Orthorhombic CoIr2Sn3 from first principles

CoIr2Sn3 was derived from CoSn (P6/mmm) by replacing 66.7% of the Co by Ir in an ordered pattern.

Our DFT code relaxed the cell in r2SCAN, with our DFT code's soft PAW datasets, plane waves to 500 eV, Gaussian smearing of 0.1 eV. A copy was also relaxed with the hybrid HSE06 (our DFT code), PBEsol (our DFT code) and the machine-learned potential PET-OMat-S.

Computing times, on virtual CPUs of a shared AMD EPYC server
Method | k-points | One run
r2SCAN (our DFT code) | 9×9×9 | 88 s on 1 CPU
PBEsol (our DFT code) | 9×9×9 | 55 s on 1 CPU
LAK (VASP) | 9×9×9 | not given
HSE06 (our DFT code) | 7×7×7 | 51 s on 6 CPUs
PET-OMat-S | n/a | under 1 s on 1 CPU
PBEsol+DMFT (w2dynamics) | 8×8×8 | not given
One run is the wall time to compute the 6-atom cell from scratch, at fixed geometry with those k-points, plus any analysis of its bands, orbitals and charges, which differs between methods. DMFT's k-points and times are for primitive cells, which can have fewer atoms, and one run covers its bands and all the iterations of its loop.

A machine-learned potential finds that this structure, once disturbed, distorts and gains at least 17 meV per atom. The properties listed below are for a state with no moment on Co. HSE06 tends to make a metal's bands too wide and its moments too large, so a GGA is often nearer to measurement. The density of states is a broadened average over interpolated bands, and can be 20% or more from the value at the Fermi level itself.

The crystal is orthorhombic (Cmmm). Its primitive cell in extended XYZ format, in Å:
6
Lattice="5.4531 -0.0929 0 -2.807 4.8618 0 0 0 4.2986" pbc="T T T"
Ir 2.727 -0.046 0
Ir 1.323 2.384 0
Co -1.403 2.431 0
Sn 0 0 0
Sn -0.114 3.175 2.149
Sn 2.761 1.594 2.149

Property | r2SCAN | HSE06 | PBEsol | PET-OMat-S
Formation energy (eV/atom) | −0.121 | −0.184 | −0.176 | −0.143
Volume per atom (Å³) | 18.81 | 18.63 | 18.58 | 19.36
Bulk modulus (GPa) | 163 | 167 | 165 | 139
Density of states within 0.4 eV of E_F (states/eV per atom) | 0.52 | 0.25 | 0.65 | n/a
Shear modulus (GPa) | 83 | 87 | 83 | 70
Debye temperature from elasticity (K) | 332 | 338 | 330 | 305

It has no band gap in r2SCAN, and the states at the Fermi level are mainly Co d, Sn p and Ir d. It has none in HSE06 either. Dynamical mean-field theory (PBEsol+DMFT in w2dynamics; U = 7.3 eV and J = 0.88 eV on Co d) describes the paramagnet at 600 K. Such results depend on U and J. The paramagnet is a Fermi liquid. It has a mass enhancement of 1.3 and no large unscreened d moment.

At 0 K, PBEsol finds it unstable, with imaginary vibration at the zone centre (down to 101i cm⁻¹).